Crystal record: MnReIr10 (C2/m)

This crystal was built from MnIr5 (Cmmm) by replacing 50% of the Mn by Re in an ordered pattern.

The geometry is from r2SCAN (our DFT code, 500 eV cutoff) under symmetry constraints. Values from the hybrid HSE06 (our DFT code) and PBEsol (our DFT code) follow a separate relaxation.

Computing times, on virtual CPUs of a shared AMD EPYC server
Method | k-points | One run
r2SCAN (our DFT code) | 6×6×6 | 1.8 min on 2 CPUs
PBEsol (our DFT code) | 6×6×6 | 90 s on 2 CPUs
r2SCAN+SOC (VASP) | 6×6×6 | not given
revTPSS (VASP) | 6×6×6 | not given
HSE06 (our DFT code) | 6×6×6 | 1.7 min on 16 CPUs
HSE12 (our DFT code) | 6×6×6 | 1.8 min on 16 CPUs
PBEsol+DMFT (w2dynamics) | 6×6×6 | not given
One run is the wall time to compute the 12-atom cell from scratch, at fixed geometry with those k-points, plus any analysis of its bands, orbitals and charges, which differs between methods. DMFT's k-points and times are for primitive cells, which can have fewer atoms, and one run covers its bands and all the iterations of its loop.

r2SCAN tends to overstate a metal's moments. The formation energy's elemental references include antiferromagnetic fcc Mn. HSE06 tends to make a metal's bands too wide and its moments too large, so a GGA is often nearer to measurement. The density of states is a broadened average over interpolated bands, and can be 20% or more from the value at the Fermi level itself. Bulk MnReIr10 was computed with parallel spins. At its relaxed geometry under PBEsol, the lower of two antiparallel starts ends about 25 meV per magnetic atom higher, and no other order was tried. That test may not hold for r2SCAN, which finds much larger moments.

{"space_group": "C2/m (No. 12)", "abc_angstrom": [7.677, 7.692, 6.061], "angles": [90, 108.45, 90], "sites": [["Re", "2a", 0, 0, 0], ["Mn", "2b", 0, 0.5, 0], ["Ir", "4e", 0.25, 0.25, 0], ["Ir", "4i", 0.1675, 0, 0.6714], ["Ir", "4i", 0.3313, 0, 0.3245], ["Ir", "8j", 0.0829, 0.2485, 0.3319]]}

At 0 K, r2SCAN finds no imaginary vibration at the zone centre. Its r2SCAN energy of mixing from MnIr5 and ReIr5 in the Cmmm structure is −7 meV/atom.

Method | Formation energy (eV/atom) | Spin moment per atom (μB) | Volume per atom (Å³) | Density of states within 0.4 eV of E_F (states/eV per atom)
r2SCAN | −0.142 | 0.23 | 14.14 | 0.81
HSE06 | −0.147 | 0.28 | 14.04 | 0.61
PBEsol | −0.110 | 0.16 | 13.88 | 0.84

It has no band gap in r2SCAN, and the states at the Fermi level are mainly Ir d. It has none in HSE06 or HSE12 either. Dynamical mean-field theory (PBEsol+DMFT in w2dynamics; U = 6 eV and J = 0.76 eV on Mn d) describes the paramagnet at 600 K. Such results depend on U and J. The paramagnet is a metal whose carriers scatter off the localised d electrons of Mn, so no mass enhancement is given. It has unscreened d moments of up to 2.6 μB.